Relaxed structures: Si15P

A second P atom was put on Si sites at different distances from the first, in P-doped Si. All runs used one cell of 16 atoms, in which the atoms and the lattice relaxed.

Si15P (F-43m), relaxed in PBEsol (VASP):
{"group": "F-43m", "cell": {"a": 10.818}, "sites": [["P", "4d", 0.25, 0.25, 0.75], ["Si", "4c", 0.25, 0.25, 0.25], ["Si", "16e", 0.1243, 0.1243, 0.8757], ["Si", "16e", 0.1254, 0.1254, 0.3746], ["Si", "24f", 0, 0, 0.2518]]}

Si7P (R-3m), close pair, relaxed in PBEsol (VASP):
{"group": "R-3m", "cell": {"a": 7.554, "c": 19.183}, "sites": [["P", "6c", 0, 0, 0.4317], ["Si", "6c", 0, 0, 0.0614], ["Si", "18h", 0.0016, 0.5008, 0.0606], ["Si", "18h", 0.0017, 0.5009, 0.5616]]}

Si7P (Amm2), middle pair, relaxed in PBEsol (VASP):
{"group": "Amm2", "cell": {"a": 3.823, "b": 7.589, "c": 10.762}, "sites": [["P", "2a", 0, 0, 0.6256], ["Si", "2a", 0, 0, 0.1261], ["Si", "2b", 0.5, 0, 0.2485], ["Si", "2b", 0.5, 0, 0.7504], ["Si", "4d", 0, 0.2496, 0.9996], ["Si", "4e", 0.5, 0.247, 0.3751]]}

Si7P (R-3m), far pair, relaxed in PBEsol (VASP):
{"group": "R-3m", "cell": {"a": 7.606, "c": 18.674}, "sites": [["P", "6c", 0, 0, 0.1873], ["Si", "6c", 0, 0, 0.3123], ["Si", "18h", 0.0005, 0.5002, 0.8117], ["Si", "18h", 0.0007, 0.5003, 0.6869]]}
